Relaxed structures: Ba2LaTaO6

In Ba2LaTaO6, one La atom in 4 was replaced by Ca or Sc. All runs used one cell of 40 atoms, in which the atoms and the lattice relaxed.

Ca substituting for La in Ba2LaTaO6 (R-3), 1 in 4, spin-polarized, relaxed in r2SCAN:
{"group": "R-3", "cell": {"a": 12.227, "c": 14.801}, "sites": [["Ba", "6c", 0, 0, 0.2486], ["Ba", "18f", 0.015, 0.5077, 0.747], ["Ca", "3a", 0, 0, 0], ["La", "9e", 0, 0.5, 0], ["O", "18f", 0.0051, 0.7259, 0.7668], ["O", "18f", 0.0245, 0.2356, 0.7471], ["O", "18f", 0.0341, 0.1473, 0.4217], ["O", "18f", 0.0793, 0.8982, 0.9118], ["Ta", "3b", 0, 0, 0.5], ["Ta", "9d", 0, 0.5, 0.5]]}

Ca substituting for La in Ba2LaTaO6 (R-3), 1 in 4, spin-polarized, relaxed in PBEsol:
{"group": "R-3", "cell": {"a": 12.152, "c": 14.653}, "sites": [["Ba", "6c", 0, 0, 0.2501], ["Ba", "18f", 0.0142, 0.507, 0.7467], ["Ca", "3a", 0, 0, 0], ["La", "9e", 0, 0.5, 0], ["O", "18f", 0.0049, 0.7225, 0.7663], ["O", "18f", 0.0242, 0.2323, 0.7466], ["O", "18f", 0.0324, 0.1476, 0.4208], ["O", "18f", 0.076, 0.8947, 0.9126], ["Ta", "3b", 0, 0, 0.5], ["Ta", "9d", 0, 0.5, 0.5]]}

Ca substituting for La in Ba2LaTaO6 (R-3), 1 in 4, spin-polarized, relaxed in r2SCAN+rVV10:
{"group": "R-3", "cell": {"a": 12.186, "c": 14.736}, "sites": [["Ba", "6c", 0, 0, 0.2485], ["Ba", "18f", 0.0155, 0.5081, 0.747], ["Ca", "3a", 0, 0, 0], ["La", "9e", 0, 0.5, 0], ["O", "18f", 0.0042, 0.7251, 0.7675], ["O", "18f", 0.0253, 0.2358, 0.7461], ["O", "18f", 0.0332, 0.1473, 0.4215], ["O", "18f", 0.0801, 0.8994, 0.9119], ["Ta", "3b", 0, 0, 0.5], ["Ta", "9d", 0, 0.5, 0.5]]}

Ca substituting for La in Ba2LaTaO6 (R-3), 1 in 4, spin-polarized, relaxed in HSE06:
{"group": "R-3", "cell": {"a": 12.204, "c": 14.795}, "sites": [["Ba", "6c", 0, 0, 0.2467], ["Ba", "18f", 0.0185, 0.5106, 0.7462], ["Ca", "3a", 0, 0, 0], ["La", "9e", 0, 0.5, 0], ["O", "18f", 0.0039, 0.7258, 0.7677], ["O", "18f", 0.0249, 0.2358, 0.7465], ["O", "18f", 0.0326, 0.1462, 0.4218], ["O", "18f", 0.0811, 0.8998, 0.912], ["Ta", "3b", 0, 0, 0.5], ["Ta", "9d", 0, 0.5, 0.5]]}

Sc substituting for La in Ba2LaTaO6 (R-3), 1 in 4, relaxed in r2SCAN:
{"group": "R-3", "cell": {"a": 12.129, "c": 14.716}, "sites": [["Ba", "6c", 0, 0, 0.2509], ["Ba", "18f", 0.0119, 0.5064, 0.7484], ["La", "9e", 0, 0.5, 0], ["O", "18f", 0.004, 0.7269, 0.7695], ["O", "18f", 0.0277, 0.2391, 0.7454], ["O", "18f", 0.0358, 0.149, 0.4212], ["O", "18f", 0.0802, 0.9078, 0.9147], ["Sc", "3a", 0, 0, 0], ["Ta", "3b", 0, 0, 0.5], ["Ta", "9d", 0, 0.5, 0.5]]}

Sc substituting for La in Ba2LaTaO6 (R-3), 1 in 4, relaxed in PBEsol:
{"group": "R-3", "cell": {"a": 12.051, "c": 14.592}, "sites": [["Ba", "6c", 0, 0, 0.2523], ["Ba", "18f", 0.0128, 0.5071, 0.7482], ["La", "9e", 0, 0.5, 0], ["O", "18f", 0.0021, 0.7231, 0.7708], ["O", "18f", 0.0288, 0.2369, 0.7435], ["O", "18f", 0.0329, 0.1488, 0.4204], ["O", "18f", 0.0797, 0.9074, 0.9151], ["Sc", "3a", 0, 0, 0], ["Ta", "3b", 0, 0, 0.5], ["Ta", "9d", 0, 0.5, 0.5]]}

Sc substituting for La in Ba2LaTaO6 (R-3), 1 in 4, relaxed in r2SCAN+rVV10:
{"group": "R-3", "cell": {"a": 12.093, "c": 14.654}, "sites": [["Ba", "6c", 0, 0, 0.2509], ["Ba", "18f", 0.0121, 0.5065, 0.7485], ["La", "9e", 0, 0.5, 0], ["O", "18f", 0.0036, 0.726, 0.7698], ["O", "18f", 0.0281, 0.2387, 0.7448], ["O", "18f", 0.0352, 0.149, 0.4211], ["O", "18f", 0.0801, 0.9079, 0.9147], ["Sc", "3a", 0, 0, 0], ["Ta", "3b", 0, 0, 0.5], ["Ta", "9d", 0, 0.5, 0.5]]}

Sc substituting for La in Ba2LaTaO6 (R-3), 1 in 4, relaxed in HSE06:
{"group": "R-3", "cell": {"a": 12.101, "c": 14.699}, "sites": [["Ba", "6c", 0, 0, 0.2513], ["Ba", "18f", 0.012, 0.5066, 0.7483], ["La", "9e", 0, 0.5, 0], ["O", "18f", 0.0038, 0.7267, 0.7698], ["O", "18f", 0.0276, 0.2387, 0.7455], ["O", "18f", 0.0354, 0.1489, 0.4212], ["O", "18f", 0.0803, 0.9076, 0.9149], ["Sc", "3a", 0, 0, 0], ["Ta", "3b", 0, 0, 0.5], ["Ta", "9d", 0, 0.5, 0.5]]}
